Relaxed structures: IrNi3Si4

In IrNi3Si4, one Ni atom in 12 was replaced by Mn or Co. All runs used one cell of 32 atoms, in which the atoms and the lattice relaxed.

IrNi3Si4 (R3), relaxed in r2SCAN:
{"group": "R3", "cell": {"a": 6.424, "c": 7.861}, "sites": [["Ir", "3a", 0, 0, 0.8523], ["Ni", "9b", 0.1056, 0.7042, 0.0524], ["Si", "3a", 0, 0, 0.1642], ["Si", "9b", 0.0285, 0.2643, 0.6088]]}

Mn substituting for Ni in IrNi3Si4 (R3), 1 in 12, relaxed in r2SCAN:
32
Lattice="-0.0032 -0.0167 7.8852 -6.3902 3.7173 -2.6337 -6.3902 -3.7135 2.6391" pbc="T T T"
Ni -8.633 0.594 -0.397
Ni -2.268 0.596 -0.384
Ni -4.778 1.64 -0.447
Si -10.527 -0.545 0.447
Si -4.168 -0.541 0.451
Si -7.063 2.29 0.498
Ir -0.011 -0.006 1.14
Ir -6.42 0.02 1.178
Ni -4.768 -2.067 2.237
Ni -8.975 -0.363 2.198
Ni -2.616 -0.401 2.172
Ni -5.372 2.428 2.158
Si -7.061 -1.48 3.088
Si -11.179 0.149 3.063
Si -4.826 0.154 3.091
Si -7.32 1.377 3.087
Ir -3.231 1.855 3.738
Ir -9.608 1.814 3.82
Si -9.572 -1.848 3.946
Si -6.398 3.654 3.944
Si -3.166 -1.8 3.994
Ni -5.447 -1.309 4.848
Ni -7.915 -0.222 4.849
Mn -1.563 -0.145 4.905
Ni -5.751 1.439 4.887
Si -3.808 0.334 5.678
Si -10.241 0.374 5.723
Si -7.985 1.982 5.719
Si -7.334 -2.468 5.751
Si -6.382 -0.039 6.61
Ni -5.748 -2.235 7.505
Si -8.007 -1.691 8.346

Mn substituting for Ni in IrNi3Si4 (R3), 1 in 12, relaxed in PBEsol:
32
Lattice="-0.0051 -0.0191 7.8846 -6.3892 3.717 -2.6331 -6.3889 -3.7106 2.6415" pbc="T T T"
Ir -6.398 3.708 -1.492
Ni -8.629 0.595 -0.393
Ni -2.263 0.595 -0.384
Ni -4.78 1.64 -0.444
Si -10.526 -0.546 0.452
Si -4.168 -0.539 0.454
Si -7.06 2.286 0.495
Ir -6.418 0.019 1.178
Ni -4.768 -2.065 2.241
Ni -8.971 -0.358 2.203
Ni -2.616 -0.394 2.174
Ni -5.37 2.425 2.159
Si -7.055 -1.482 3.084
Si -11.178 0.154 3.065
Si -4.826 0.159 3.09
Si -7.325 1.373 3.084
Ir -3.232 1.858 3.741
Ir -9.609 1.813 3.828
Si -9.57 -1.845 3.949
Si -6.401 3.655 3.944
Si -3.164 -1.799 3.997
Ni -5.444 -1.31 4.849
Ni -7.917 -0.224 4.845
Mn -1.567 -0.151 4.9
Ni -5.754 1.438 4.887
Si -7.338 -2.467 5.749
Si -3.808 0.332 5.68
Si -10.238 0.375 5.726
Si -7.986 1.983 5.721
Si -6.386 -0.04 6.609
Ni -5.75 -2.235 7.505
Si -8.006 -1.691 8.346

Co substituting for Ni in IrNi3Si4 (R3), 1 in 12, relaxed in r2SCAN:
32
Lattice="-0.0075 -0.0024 7.8793 -6.4081 3.7007 -2.6214 -6.4075 -3.6909 2.6338" pbc="T T T"
Ir -6.41 3.697 -1.46
Ni -8.654 0.598 -0.389
Ni -2.251 0.594 -0.396
Ni -4.784 1.632 -0.43
Si -10.552 -0.534 0.464
Si -4.161 -0.534 0.452
Si -7.086 2.265 0.489
Ir -6.422 0.018 1.17
Ni -4.78 -2.05 2.223
Ni -8.999 -0.361 2.213
Ni -2.614 -0.381 2.187
Ni -5.413 2.431 2.194
Si -7.073 -1.465 3.08
Si -11.202 0.158 3.079
Si -4.821 0.162 3.086
Si -7.355 1.354 3.078
Ir -9.624 1.841 3.82
Si -9.606 -1.837 3.963
Si -3.183 -1.806 3.983
Si -6.436 3.674 3.958
Ni -5.449 -1.27 4.847
Ni -7.972 -0.211 4.836
Co -1.572 -0.184 4.858
Ni -5.8 1.46 4.853
Si -7.35 -2.416 5.74
Si -10.28 0.388 5.726
Si -3.847 0.37 5.692
Si -8.014 1.995 5.723
Ir -9.621 -1.836 6.412
Si -6.419 -0.013 6.599
Ni -5.792 -2.229 7.491
Si -8.021 -1.689 8.346

Co substituting for Ni in IrNi3Si4 (R3), 1 in 12, relaxed in PBEsol:
32
Lattice="-0.0082 -0.0032 7.8757 -6.4066 3.7004 -2.62 -6.4075 -3.6925 2.6335" pbc="T T T"
Ir -6.409 3.697 -1.459
Ni -8.649 0.595 -0.388
Ni -2.247 0.592 -0.396
Ni -4.786 1.631 -0.427
Si -10.554 -0.537 0.465
Si -4.162 -0.536 0.453
Si -7.08 2.261 0.486
Ir -6.421 0.015 1.172
Ni -4.782 -2.053 2.224
Ni -8.998 -0.36 2.214
Ni -2.613 -0.376 2.189
Ni -5.411 2.43 2.193
Si -7.069 -1.467 3.079
Si -11.202 0.161 3.078
Si -4.822 0.166 3.084
Si -7.357 1.348 3.077
Ir -9.623 1.84 3.821
Si -9.606 -1.839 3.962
Si -3.184 -1.809 3.98
Si -6.434 3.674 3.955
Ni -5.446 -1.273 4.846
Ni -7.975 -0.214 4.834
Co -1.573 -0.188 4.855
Ni -5.8 1.461 4.853
Si -7.355 -2.419 5.735
Si -10.276 0.386 5.723
Si -3.843 0.368 5.691
Si -8.014 1.998 5.722
Ir -9.622 -1.837 6.413
Si -6.419 -0.014 6.595
Ni -5.794 -2.228 7.486
Si -8.021 -1.69 8.341
